Relaxed structures from a DFT study of interstitial H in AlN (P63mc)

They can include metastable forms and reference structures, such as a clean host or a free molecule. Learned potentials proposed many of the starting structures, and made any amorphous part.

A periodic cell (Al32HN32, charge +1), relaxed in r2SCAN:
65
Lattice="7.7677 2.6908 -4.9791 -1.5535 8.0724 -4.9791 7.7677 2.6908 4.9791" pbc="T T T"
N 4.66 9.841 -8.051
N 7.753 9.877 -8.056
Al 6.215 8.955 -7.456
N 4.67 6.273 -5.553
N 7.778 6.278 -5.569
N 3.114 8.966 -5.562
N 6.217 8.967 -5.559
N 9.32 8.974 -5.563
N 10.87 11.659 -5.563
Al 7.803 4.467 -5.131
Al 3.112 7.172 -4.972
Al 6.22 7.178 -4.98
Al 9.329 7.181 -4.979
Al 4.662 9.845 -4.952
Al 7.767 9.865 -4.977
Al 10.875 9.866 -4.973
Al 12.428 12.549 -4.978
H 6.811 4.991 -3.431
N 1.561 4.493 -3.068
N 4.687 4.478 -3.068
N 7.689 4.533 -3.108
N 10.854 4.49 -3.077
N 3.107 7.175 -3.072
N 6.229 7.161 -3.068
N 9.34 7.187 -3.073
N 12.431 7.173 -3.065
N 4.656 9.856 -3.065
N 7.771 9.861 -3.078
N 10.883 9.86 -3.074
N 13.985 9.863 -3.066
Al 0.007 3.597 -2.493
Al 3.105 3.587 -2.483
Al 9.345 3.57 -2.483
Al 1.556 6.284 -2.48
Al 4.656 6.283 -2.47
Al 10.884 6.284 -2.477
Al 3.102 8.964 -2.479
Al 6.214 8.971 -2.482
Al 9.336 8.981 -2.483
Al 12.434 8.965 -2.476
Al 10.87 11.638 -2.483
Al 6.136 3.484 -2.403
Al 7.811 6.389 -2.416
N 1.581 0.881 -0.595
N 3.114 3.587 -0.585
N 6.216 3.577 -0.552
N 9.301 3.599 -0.603
N 4.665 6.276 -0.578
N 7.777 6.28 -0.558
N 10.878 6.276 -0.58
N 13.99 6.272 -0.588
N 6.218 8.964 -0.584
N 9.327 8.965 -0.583
Al 3.121 1.795 -0.001
Al 4.655 4.489 0.022
Al 7.766 4.487 0.032
Al 10.875 4.485 0.002
Al 6.208 7.177 0.019
Al 9.338 7.183 0.023
Al 12.429 7.168 -0.002
Al 7.773 9.853 -0.001
N 7.775 4.481 1.929
N 10.881 4.484 1.901
Al 6.21 3.577 2.486
Al 9.341 3.576 2.481

A periodic cell (Al32HN32, charge -1), relaxed in r2SCAN:
65
Lattice="7.7677 2.6908 -4.9791 -1.5535 8.0724 -4.9791 7.7677 2.6908 4.9791" pbc="T T T"
N 7.69 9.825 -8.124
N 4.655 9.869 -8.042
Al 6.197 8.963 -7.464
H 9.32 10.767 -6.833
N 4.679 6.27 -5.586
N 7.771 6.269 -5.556
N 3.104 8.968 -5.586
N 6.206 8.968 -5.555
N 9.314 8.936 -5.506
N 10.901 11.686 -5.505
Al 4.67 4.484 -4.973
Al 7.784 4.477 -4.951
Al 3.121 7.169 -5.006
Al 6.22 7.17 -4.973
Al 9.321 7.161 -4.963
Al 4.64 9.86 -4.955
Al 7.763 9.874 -4.964
Al 10.864 9.874 -4.971
Al 12.443 12.567 -4.963
N 1.547 4.541 -3.057
N 4.688 4.473 -3.075
N 10.873 4.576 -3.145
N 3.185 7.132 -3.146
N 6.24 7.161 -3.075
N 9.318 7.182 -3.063
N 12.427 7.187 -3.077
N 4.61 9.846 -3.057
N 7.742 9.872 -3.066
N 10.87 9.871 -3.069
N 13.973 9.865 -3.077
N 7.813 4.461 -3.049
Al 0.007 3.611 -2.479
Al 3.099 3.624 -2.498
Al 6.246 3.583 -2.474
Al 4.684 6.267 -2.498
Al 7.79 6.257 -2.474
Al 10.873 6.3 -2.486
Al 1.552 6.419 -2.452
Al 2.988 8.905 -2.453
Al 6.181 8.96 -2.498
Al 9.307 8.974 -2.499
Al 12.43 8.97 -2.495
Al 10.865 11.673 -2.5
Al 9.44 3.521 -2.45
N 1.555 0.898 -0.603
N 3.107 3.604 -0.609
N 6.204 3.587 -0.571
N 4.657 6.282 -0.589
N 7.765 6.29 -0.571
N 10.873 6.289 -0.576
N 13.993 6.283 -0.577
N 6.202 8.964 -0.609
N 9.322 8.976 -0.606
N 9.282 3.612 -0.525
Al 3.107 1.811 -0.027
Al 4.65 4.488 0.002
Al 7.744 4.5 0.024
Al 10.867 4.487 0.014
Al 6.208 7.185 0.002
Al 9.318 7.199 0.025
Al 7.754 9.86 -0.027
N 7.742 4.501 1.921
N 10.859 4.507 1.913
Al 6.199 3.573 2.5
Al 9.303 3.6 2.482

A periodic cell (Al32HN32, atomic moments summing to 0.6 μB), relaxed in r2SCAN:
65
Lattice="7.7677 2.6908 -4.9791 -1.5535 8.0724 -4.9791 7.7677 2.6908 4.9791" pbc="T T T"
N 4.656 9.87 -8.051
N 7.738 9.855 -8.08
Al 3.103 8.975 -7.468
Al 6.204 8.966 -7.465
H 9.318 10.767 -6.663
N 4.665 6.278 -5.572
N 7.767 6.279 -5.563
N 3.105 8.971 -5.57
N 6.211 8.97 -5.563
N 9.318 8.959 -5.544
N 10.884 11.67 -5.544
Al 4.661 4.488 -4.976
Al 7.768 4.486 -4.973
Al 3.11 7.175 -4.992
Al 6.213 7.176 -4.976
Al 9.319 7.165 -4.971
Al 4.654 9.867 -4.974
Al 7.758 9.867 -4.965
Al 10.878 9.866 -4.966
Al 12.438 12.568 -4.971
N 1.55 4.5 -3.072
N 4.665 4.484 -3.076
N 7.773 4.483 -3.071
N 10.872 4.519 -3.101
N 3.132 7.163 -3.101
N 6.219 7.175 -3.076
N 9.318 7.18 -3.072
N 12.427 7.181 -3.077
N 4.648 9.865 -3.072
N 7.759 9.87 -3.07
N 10.872 9.87 -3.069
N 13.978 9.868 -3.077
Al -0.001 3.595 -2.485
Al 3.105 3.599 -2.49
Al 6.218 3.588 -2.484
Al 9.338 3.58 -2.489
Al 1.552 6.304 -2.488
Al 4.67 6.275 -2.489
Al 7.771 6.277 -2.484
Al 10.874 6.292 -2.486
Al 3.085 8.961 -2.488
Al 6.205 8.968 -2.49
Al 9.316 8.973 -2.489
Al 12.429 8.971 -2.489
N 1.551 0.9 -0.591
N 3.106 3.595 -0.593
N 6.21 3.589 -0.583
N 9.306 3.599 -0.566
N 4.66 6.281 -0.587
N 7.766 6.284 -0.583
N 10.874 6.284 -0.584
N 13.983 6.282 -0.584
N 6.209 8.969 -0.593
N 9.32 8.973 -0.591
Al 3.105 1.801 -0.013
Al 4.657 4.487 0.002
Al 7.752 4.496 0.01
Al 10.871 4.496 0.014
Al 6.211 7.181 0.002
Al 9.319 7.183 0.006
Al 7.762 9.868 -0.013
N 7.759 4.492 1.908
N 10.869 4.493 1.909
Al 6.209 3.587 2.494
Al 9.315 3.593 2.49

A periodic cell (Al32HN32, charge +1), relaxed in r2SCAN:
65
Lattice="7.7677 2.6908 -4.9791 -1.5535 8.0724 -4.9791 7.7677 2.6908 4.9791" pbc="T T T"
N 4.652 9.826 -8.125
N 7.753 9.874 -8.058
Al 3.103 8.976 -7.47
Al 6.207 8.976 -7.47
N 4.648 6.316 -5.593
N 7.764 6.314 -5.576
N 3.115 8.988 -5.567
N 6.201 8.983 -5.567
N 9.31 8.977 -5.579
N 10.846 11.643 -5.592
Al 7.856 4.542 -5.051
Al 12.426 12.437 -5.055
Al 0.001 7.172 -4.977
Al 3.092 7.191 -4.984
Al 6.203 7.187 -4.982
Al 9.313 7.199 -4.978
Al 7.762 9.873 -4.985
Al 10.853 9.86 -4.983
Al 4.66 9.834 -4.929
Al 6.19 3.576 -3.306
N 1.551 4.491 -3.083
N 4.62 4.504 -3.144
N 7.774 4.495 -3.133
N 10.858 4.483 -3.084
N 3.1 7.177 -3.088
N 6.206 7.169 -3.086
N 9.302 7.179 -3.082
N 7.763 9.871 -3.089
N 10.86 9.874 -3.087
N 13.978 9.874 -3.085
N 12.416 7.177 -3.016
N 4.655 9.877 -3.023
Al -0.001 3.622 -2.481
Al 3.104 3.591 -2.489
Al 9.303 3.588 -2.485
Al 1.545 6.286 -2.498
Al 4.654 6.279 -2.497
Al 7.754 6.272 -2.487
Al 10.839 6.269 -2.495
Al 3.081 8.96 -2.5
Al 6.229 8.957 -2.5
Al 9.313 8.971 -2.493
Al 12.419 9 -2.5
H 6.386 3.775 -1.344
N 1.583 0.888 -0.598
N 3.107 3.604 -0.582
N 9.302 3.6 -0.579
N 4.65 6.276 -0.591
N 7.764 6.258 -0.581
N 10.835 6.269 -0.608
N 6.236 8.944 -0.611
N 9.318 8.973 -0.594
N 6.222 3.61 -0.353
N 13.969 6.277 -0.434
Al 12.315 7.241 -0.079
Al 3.115 1.805 0.001
Al 10.868 4.485 -0.003
Al 6.215 7.158 -0.002
Al 9.302 7.186 -0.001
Al 4.614 4.518 0.062
Al 7.819 4.516 0.109
N 10.879 4.494 1.894
N 7.772 4.492 1.993
Al 6.207 3.595 2.545
Al 9.348 3.579 2.495

A periodic cell (Al78HN78, charge +1), relaxed in r2SCAN:
157
Lattice="10.8748 2.6908 4.9791 6.2141 5.3816 -9.9581 -1.5535 8.0724 9.9581" pbc="T T T"
Al 7.773 6.296 -7.468
N 4.654 6.311 -5.574
N 7.775 6.307 -5.573
N 10.873 6.274 -5.542
Al 4.557 4.542 -5.046
Al 6.215 7.185 -4.965
Al 9.33 7.187 -4.954
Al 12.428 7.173 -4.957
Al 6.2 3.573 -3.301
N 4.627 4.5 -3.134
N 7.785 4.491 -3.122
N 6.215 7.167 -3.064
N 9.316 7.17 -3.058
N 12.419 7.175 -3.062
N 7.764 9.863 -3.053
N 10.872 9.867 -3.056
N 13.976 9.867 -3.061
N 15.543 7.168 -3.018
Al 3.107 3.584 -2.477
Al 4.662 6.276 -2.478
Al 7.763 6.273 -2.471
Al 10.869 6.274 -2.469
Al 13.962 6.267 -2.489
Al 6.212 8.965 -2.467
Al 9.32 8.967 -2.469
Al 12.425 8.969 -2.469
Al 15.534 8.989 -2.489
H 6.37 3.733 -1.345
N 1.564 0.892 -0.564
N 3.117 3.59 -0.578
N 4.663 6.268 -0.58
N 7.77 6.264 -0.571
N 10.865 6.273 -0.569
N 13.948 6.265 -0.597
N 6.213 8.962 -0.563
N 9.321 8.968 -0.572
N 12.428 8.968 -0.569
N 4.666 11.656 -0.558
N 7.765 11.662 -0.563
N 10.877 11.662 -0.57
N 13.98 11.669 -0.57
N 6.231 3.601 -0.348
Al 3.117 1.796 0.016
Al 1.553 4.483 0.016
Al 10.879 4.48 0.023
Al 3.107 7.172 0.011
Al 6.216 7.164 0.017
Al 9.32 7.179 0.019
Al 12.408 7.175 0.018
Al 4.665 9.866 0.032
Al 7.77 9.863 0.013
Al 10.874 9.867 0.017
Al 13.971 9.883 0.018
Al 6.214 12.554 0.034
Al 9.324 12.555 0.013
Al 12.43 12.558 0.021
Al 4.618 4.51 0.069
Al 7.832 4.516 0.109
N 0.004 1.801 1.915
N 3.119 1.796 1.914
N 1.557 4.481 1.916
N 4.657 4.484 1.948
N 10.879 4.48 1.925
N 3.11 7.164 1.909
N 6.217 7.16 1.914
N 9.323 7.173 1.918
N 12.43 7.172 1.916
N 7.777 9.86 1.91
N 10.88 9.867 1.915
N 13.986 9.867 1.917
N 9.33 12.562 1.911
N 12.433 12.561 1.922
N 15.537 12.555 1.924
N 7.787 4.488 1.976
N 4.662 9.869 1.953
N 6.211 12.552 1.954
Al 3.102 3.586 2.523
Al 6.218 3.588 2.535
Al 9.338 3.579 2.539
Al 1.552 6.273 2.505
Al 4.661 6.28 2.523
Al 7.777 6.287 2.531
Al 10.876 6.276 2.509
Al 3.091 8.953 2.485
Al 6.233 8.953 2.486
Al 9.332 8.967 2.505
Al 12.431 8.968 2.504
Al 7.789 11.65 2.488
Al 4.664 11.656 2.543
Al 10.881 11.659 2.505
Al 13.986 11.66 2.512
Al 9.323 14.348 2.52
Al 12.438 14.349 2.528
N -0.002 3.591 4.409
N 3.106 3.592 4.418
N 6.215 3.586 4.425
N 9.332 3.575 4.435
N 1.547 6.271 4.407
N 4.662 6.281 4.419
N 7.777 6.276 4.422
N 10.879 6.274 4.407
N 3.08 8.943 4.379
N 6.243 8.944 4.379
N 9.33 8.965 4.404
N 12.432 8.965 4.403
N 7.799 11.647 4.383
N 10.885 11.657 4.404
N 13.992 11.659 4.415
N 12.437 14.351 4.428
N 4.659 11.654 4.549
Al 4.661 9.74 4.91
Al 6.313 12.61 4.919
Al 1.548 4.483 5.005
Al 4.661 4.485 5.006
Al 7.773 4.481 5.001
Al 10.884 4.485 4.999
Al 3.094 7.157 5
Al 6.225 7.159 5.005
Al 9.331 7.175 5.003
Al 1.543 9.858 4.99
Al 7.781 9.857 4.991
Al 10.881 9.862 4.995
Al 9.342 12.551 4.999
Al 12.433 12.551 4.995
Al 13.993 15.239 5.022
N 4.66 9.822 6.821
N 0.001 7.175 6.903
N 3.103 7.174 6.899
N 6.214 7.176 6.9
N 9.321 7.176 6.9
N 1.559 9.867 6.89
N 7.762 9.868 6.891
N 10.875 9.863 6.895
N 12.42 12.55 6.89
N 9.315 12.551 6.898
Al 1.551 6.276 7.493
Al 4.66 6.278 7.489
Al 7.768 6.28 7.489
Al 10.875 6.285 7.489
Al 0.006 8.967 7.49
Al 3.106 8.968 7.481
Al 6.216 8.969 7.483
Al 9.32 8.969 7.486
Al 7.763 11.654 7.489
Al 10.869 11.652 7.487
N 3.119 8.974 9.379
N 6.21 8.974 9.382
N 9.316 8.972 9.386
N 7.761 11.663 9.39
N 10.869 11.653 9.386
Al 9.321 7.18 9.98
Al 4.666 9.82 10.018
Al 7.768 9.866 9.983
Al 10.87 9.861 9.98
N 4.667 9.863 11.902
N 7.77 9.866 11.885
Al 9.324 8.966 12.473

A periodic cell (Al78HN78, charge -1), relaxed in r2SCAN:
157
Lattice="10.8748 2.6908 4.9791 6.2141 5.3816 -9.9581 -1.5535 8.0724 9.9581" pbc="T T T"
Al 7.894 6.207 -7.424
N 4.658 6.279 -5.559
N 7.738 6.296 -5.498
N 10.903 6.297 -5.497
Al 4.668 4.487 -4.974
Al 7.772 4.487 -4.955
Al 6.204 7.184 -4.957
Al 9.32 7.172 -4.955
Al 12.44 7.184 -4.96
N 4.667 4.487 -3.075
N 7.761 4.481 -3.051
N 6.207 7.186 -3.052
N 9.318 7.184 -3.051
N 12.434 7.181 -3.056
N 15.522 7.173 -3.074
N 7.771 9.867 -3.078
N 10.878 9.861 -3.079
N 13.996 9.865 -3.071
Al 3.109 3.592 -2.498
Al 6.212 3.581 -2.473
Al 4.663 6.28 -2.477
Al 7.764 6.281 -2.479
Al 10.874 6.285 -2.484
Al 13.98 6.282 -2.48
Al 6.219 8.979 -2.473
Al 9.321 8.975 -2.473
Al 12.437 8.973 -2.481
Al 15.566 8.969 -2.483
N 1.556 0.897 -0.609
N 3.109 3.609 -0.612
N 6.209 3.579 -0.572
N 4.663 6.285 -0.578
N 7.766 6.279 -0.574
N 10.874 6.282 -0.58
N 13.984 6.278 -0.581
N 6.22 8.982 -0.574
N 9.319 8.979 -0.572
N 12.432 8.97 -0.583
N 10.892 11.65 -0.612
N 4.644 11.653 -0.612
N 7.769 11.664 -0.607
N 13.986 11.659 -0.584
Al 3.108 1.81 -0.023
Al 1.557 4.485 0.005
Al 4.66 4.488 0.009
Al 7.763 4.481 0.01
Al 10.869 4.486 0.001
Al 3.106 7.176 0.008
Al 6.217 7.186 0.012
Al 9.32 7.182 0.01
Al 12.428 7.177 0.003
Al 4.659 9.871 0.007
Al 7.77 9.893 0.037
Al 10.879 9.868 0.01
Al 13.984 9.865 0.007
Al 9.336 12.55 -0.02
Al 6.202 12.55 -0.023
Al 12.428 12.552 0.008
N 3.108 1.886 1.831
N 6.138 12.513 1.831
N 9.401 12.514 1.834
N 0.047 1.768 1.926
N 1.549 4.5 1.903
N 4.668 4.505 1.907
N 7.762 4.481 1.911
N 10.87 4.486 1.898
N 3.104 7.176 1.908
N 6.22 7.192 1.911
N 9.319 7.184 1.912
N 12.427 7.174 1.901
N 4.649 9.857 1.905
N 7.77 9.921 1.932
N 10.885 9.854 1.908
N 13.984 9.863 1.909
N 12.445 12.553 1.907
N 15.539 12.555 1.903
Al 3.109 3.607 2.482
Al 6.201 3.567 2.497
Al 9.319 3.587 2.499
Al 1.549 6.281 2.492
Al 4.667 6.29 2.493
Al 7.766 6.281 2.496
Al 10.873 6.279 2.498
Al 3.104 8.969 2.491
Al 6.229 8.999 2.495
Al 9.309 8.993 2.499
Al 12.43 8.965 2.496
Al 4.647 11.654 2.483
Al 10.89 11.652 2.487
Al 13.988 11.659 2.496
Al 7.769 11.808 2.536
Al 9.196 14.281 2.536
Al 12.399 14.351 2.496
H 7.767 13.456 3.1
N 0.001 3.592 4.398
N 3.109 3.589 4.391
N 6.221 3.594 4.401
N 9.33 3.589 4.401
N 1.552 6.281 4.392
N 4.662 6.28 4.393
N 7.772 6.278 4.396
N 10.88 6.271 4.399
N 3.105 8.97 4.39
N 6.211 8.965 4.397
N 9.325 8.961 4.404
N 12.428 8.972 4.396
N 4.661 11.66 4.391
N 10.873 11.66 4.397
N 13.981 11.658 4.396
N 12.43 14.35 4.399
N 7.767 11.624 4.462
Al 1.557 4.482 4.982
Al 4.662 4.482 4.98
Al 7.775 4.485 4.987
Al 10.896 4.473 5.009
Al 3.108 7.176 4.978
Al 6.217 7.176 4.981
Al 9.329 7.169 4.987
Al 7.767 9.85 4.999
Al 1.554 9.867 4.981
Al 4.663 9.869 4.98
Al 10.871 9.868 4.986
Al 9.314 12.561 5.002
Al 12.425 12.558 4.984
Al 13.983 15.245 4.984
N -0.005 7.175 6.875
N 3.111 7.173 6.873
N 6.221 7.172 6.879
N 9.333 7.164 6.889
N 7.766 9.849 6.904
N 1.555 9.868 6.875
N 4.662 9.865 6.879
N 10.87 9.87 6.889
N 9.32 12.557 6.907
N 12.423 12.558 6.888
Al 1.553 6.279 7.465
Al 4.667 6.273 7.46
Al 7.775 6.275 7.475
Al 10.894 6.252 7.475
Al -0.002 8.971 7.464
Al 3.109 8.968 7.465
Al 6.208 8.963 7.482
Al 9.322 8.959 7.478
Al 7.764 11.653 7.474
Al 10.87 11.662 7.476
N 3.105 8.968 9.351
N 6.203 8.966 9.381
N 9.318 8.967 9.378
N 7.764 11.657 9.377
N 10.875 11.66 9.375
Al 9.325 7.172 9.964
Al 4.64 9.853 9.994
Al 7.757 9.864 9.963
Al 10.872 9.865 9.961
N 4.615 9.843 11.889
N 7.752 9.867 11.861
Al 9.309 8.969 12.44

A periodic cell (Al78HN78, atomic moments summing to 0.6 μB), relaxed in r2SCAN:
157
Lattice="10.8748 2.6908 4.9791 6.2141 5.3816 -9.9581 -1.5535 8.0724 9.9581" pbc="T T T"
Al 7.782 6.271 -7.464
N 4.657 6.28 -5.56
N 7.755 6.285 -5.54
N 10.887 6.286 -5.54
Al 4.66 4.487 -4.972
Al 7.762 4.481 -4.957
Al 6.202 7.182 -4.965
Al 9.32 7.182 -4.957
Al 12.44 7.183 -4.964
N 4.662 4.486 -3.072
N 7.764 4.484 -3.062
N 6.211 7.179 -3.067
N 9.319 7.179 -3.062
N 12.429 7.178 -3.066
N 15.529 7.175 -3.071
N 7.769 9.866 -3.074
N 10.875 9.865 -3.073
N 13.983 9.867 -3.072
Al 3.107 3.591 -2.487
Al 6.211 3.586 -2.477
Al 4.66 6.279 -2.478
Al 7.765 6.281 -2.478
Al 10.874 6.28 -2.48
Al 13.979 6.279 -2.478
Al 6.216 8.972 -2.478
Al 9.321 8.973 -2.477
Al 12.43 8.972 -2.479
Al 15.538 8.969 -2.482
N 1.556 0.896 -0.589
N 3.109 3.594 -0.591
N 6.212 3.586 -0.578
N 4.662 6.28 -0.579
N 7.767 6.28 -0.579
N 10.874 6.28 -0.581
N 13.981 6.278 -0.579
N 6.215 8.973 -0.579
N 9.32 8.973 -0.577
N 12.426 8.97 -0.581
N 4.657 11.657 -0.591
N 7.768 11.662 -0.589
N 10.878 11.658 -0.59
N 13.981 11.66 -0.581
Al 3.108 1.8 -0.007
Al 1.555 4.484 0.007
Al 4.66 4.486 0.01
Al 7.766 4.485 0.009
Al 10.872 4.485 0.007
Al 3.107 7.175 0.01
Al 6.214 7.179 0.01
Al 9.321 7.178 0.009
Al 12.427 7.176 0.007
Al 4.66 9.868 0.009
Al 7.768 9.872 0.013
Al 10.874 9.868 0.01
Al 13.978 9.866 0.009
Al 6.21 12.554 -0.007
Al 9.326 12.555 -0.006
Al 12.427 12.556 0.009
N 0.005 1.79 1.909
N 3.107 1.821 1.883
N 1.551 4.491 1.907
N 4.662 4.492 1.91
N 7.767 4.484 1.909
N 10.873 4.486 1.905
N 3.106 7.176 1.91
N 6.216 7.181 1.909
N 9.321 7.178 1.909
N 12.428 7.176 1.906
N 4.656 9.864 1.909
N 7.77 9.872 1.913
N 10.88 9.864 1.91
N 13.983 9.866 1.909
N 6.192 12.544 1.883
N 9.345 12.545 1.884
N 12.433 12.554 1.909
N 15.537 12.555 1.906
Al 3.106 3.598 2.491
Al 6.212 3.587 2.498
Al 9.322 3.588 2.497
Al 1.552 6.281 2.497
Al 4.663 6.284 2.498
Al 7.768 6.279 2.497
Al 10.875 6.279 2.497
Al 3.105 8.969 2.498
Al 6.215 8.975 2.497
Al 9.323 8.973 2.499
Al 12.43 8.967 2.498
Al 4.653 11.658 2.492
Al 7.769 11.677 2.495
Al 10.881 11.657 2.496
Al 13.985 11.66 2.5
Al 9.307 14.344 2.495
Al 12.427 14.348 2.499
H 7.768 13.455 3.288
N -0.002 3.589 4.396
N 3.106 3.587 4.394
N 6.217 3.59 4.399
N 9.323 3.587 4.398
N 1.553 6.279 4.397
N 4.659 6.278 4.398
N 7.769 6.279 4.397
N 10.877 6.276 4.397
N 3.107 8.971 4.398
N 6.213 8.967 4.397
N 9.323 8.967 4.4
N 12.429 8.97 4.398
N 7.768 11.645 4.418
N 4.661 11.662 4.394
N 10.875 11.66 4.399
N 13.982 11.659 4.399
N 12.43 14.352 4.399
Al 1.552 4.485 4.985
Al 4.66 4.484 4.985
Al 7.771 4.486 4.986
Al 10.88 4.482 4.987
Al 3.107 7.176 4.986
Al 6.214 7.174 4.985
Al 9.325 7.172 4.986
Al 1.553 9.867 4.988
Al 4.661 9.867 4.985
Al 7.768 9.852 4.994
Al 10.876 9.865 4.988
Al 9.327 12.554 5.002
Al 12.43 12.558 4.989
Al 13.985 15.247 4.986
N -0.002 7.175 6.886
N 3.108 7.175 6.885
N 6.215 7.176 6.885
N 9.322 7.173 6.887
N 1.554 9.867 6.886
N 4.661 9.867 6.884
N 7.767 9.861 6.892
N 10.873 9.868 6.889
N 9.322 12.556 6.896
N 12.426 12.558 6.889
Al 1.553 6.278 7.472
Al 4.663 6.277 7.472
Al 7.768 6.279 7.477
Al 10.877 6.275 7.475
Al -0.002 8.971 7.472
Al 3.109 8.97 7.472
Al 6.212 8.968 7.479
Al 9.322 8.966 7.479
Al 7.766 11.658 7.479
Al 10.875 11.66 7.482
N 3.106 8.969 9.369
N 6.211 8.968 9.379
N 9.32 8.97 9.378
N 7.766 11.66 9.377
N 10.874 11.66 9.38
Al 9.32 7.176 9.965
Al 4.656 9.864 9.971
Al 7.765 9.867 9.966
Al 10.874 9.866 9.967
N 4.657 9.864 11.872
N 7.764 9.867 11.864
Al 9.317 8.968 12.45

A periodic cell (Al32HN32, charge +1), relaxed in r2SCAN:
65
Lattice="7.7677 2.6908 -4.9791 -1.5535 8.0724 -4.9791 7.7677 2.6908 4.9791" pbc="T T T"
N 4.676 9.847 -8.076
N 7.786 9.85 -8.077
Al 6.232 8.953 -7.49
N 4.69 6.255 -5.598
N 7.813 6.268 -5.587
N 3.147 8.932 -5.589
N 6.239 8.95 -5.589
N 9.335 8.981 -5.587
N 10.898 11.644 -5.582
Al 7.779 4.466 -4.989
Al 3.139 7.137 -4.997
Al 6.23 7.158 -5.001
Al 4.689 9.838 -4.993
Al 7.773 9.867 -4.993
Al 10.891 9.861 -4.991
Al 12.448 12.543 -4.996
Al 9.257 7.265 -4.923
N 1.569 4.473 -3.107
N 4.699 4.478 -3.107
N 7.787 4.471 -3.095
N 10.896 4.462 -3.069
N 12.425 7.143 -3.115
N 3.13 7.158 -3.099
N 6.237 7.16 -3.101
N 9.338 7.171 -3.07
N 4.68 9.846 -3.099
N 7.785 9.849 -3.094
N 10.892 9.846 -3.097
N 13.995 9.848 -3.099
Al 3.149 3.586 -2.656
Al 6.243 3.563 -2.515
Al 9.327 3.563 -2.496
Al 1.574 6.268 -2.513
Al 4.684 6.269 -2.516
Al 7.777 6.258 -2.497
Al 10.887 6.258 -2.482
Al 3.142 8.945 -2.491
Al 12.444 8.949 -2.515
Al 6.233 8.951 -2.506
Al 9.34 8.973 -2.485
Al 10.896 11.638 -2.514
H 2.164 3.033 -0.926
N 1.587 0.896 -0.603
N 3.043 3.521 -0.65
N 6.208 3.56 -0.613
N 9.327 3.576 -0.604
N 4.66 6.243 -0.613
N 7.773 6.259 -0.605
N 10.896 6.262 -0.586
N 14.005 6.262 -0.615
N 6.227 8.948 -0.607
N 9.337 8.959 -0.597
Al 4.698 4.478 -0.013
Al 7.775 4.47 -0.017
Al 10.89 4.455 -0.026
Al 6.224 7.158 -0.018
Al 9.324 7.162 -0.03
Al 12.463 7.163 -0.033
Al 7.776 9.844 -0.016
Al 3.174 1.652 0.054
N 7.782 4.468 1.882
N 10.893 4.467 1.877
Al 6.234 3.563 2.467
Al 9.337 3.565 2.463
Al 7.78 6.264 2.457

A periodic cell (Al32HN32, charge +1), relaxed in r2SCAN:
65
Lattice="7.7677 2.6908 -4.9791 -1.5535 8.0724 -4.9791 7.7677 2.6908 4.9791" pbc="T T T"
N 4.656 9.849 -8.058
N 7.774 9.844 -8.061
Al 6.215 8.962 -7.459
N 4.66 6.279 -5.563
N 3.113 8.971 -5.568
N 6.216 8.972 -5.564
N 9.319 8.972 -5.567
N 10.871 11.661 -5.568
N 7.768 6.275 -5.532
Al 4.647 4.492 -4.978
Al 7.771 4.481 -5.024
Al 3.107 7.176 -4.974
Al 6.202 7.183 -4.977
Al 9.331 7.184 -4.976
Al 4.665 9.867 -4.975
Al 7.766 9.865 -4.972
Al 10.874 9.867 -4.977
Al 12.425 12.544 -4.977
N 1.544 4.476 -3.073
N 4.636 4.491 -3.079
N 10.899 4.492 -3.083
N 3.104 7.178 -3.075
N 6.199 7.193 -3.078
N 9.334 7.188 -3.079
N 12.435 7.175 -3.069
N 4.665 9.88 -3.074
N 7.77 9.872 -3.07
N 10.88 9.863 -3.079
N 13.986 9.863 -3.068
N 7.762 4.49 -3.033
Al 6.101 3.528 -2.493
Al 9.448 3.517 -2.5
Al -0.003 3.595 -2.464
Al 3.089 3.584 -2.483
Al 1.565 6.261 -2.485
Al 4.653 6.284 -2.479
Al 10.883 6.283 -2.481
Al 7.765 6.401 -2.489
Al 3.128 8.969 -2.486
Al 6.21 8.987 -2.483
Al 9.334 8.982 -2.486
Al 12.43 8.969 -2.483
Al 10.87 11.642 -2.486
H 7.817 4.428 -2.004
N 1.557 0.895 -0.555
N 3.112 3.59 -0.585
N 6.228 3.597 -0.601
N 9.306 3.597 -0.606
N 4.662 6.279 -0.583
N 7.767 6.264 -0.597
N 10.873 6.276 -0.585
N 13.984 6.279 -0.554
N 6.215 8.965 -0.585
N 9.323 8.965 -0.588
Al 3.124 1.8 -0.001
Al 4.662 4.491 0.01
Al 10.876 4.488 0.007
Al 6.21 7.173 0.01
Al 9.323 7.173 0.005
Al 7.771 9.85 0
Al 7.765 4.489 0.08
N 7.769 4.484 1.947
N 10.872 4.481 1.909
Al 6.207 3.587 2.514
Al 9.332 3.582 2.513
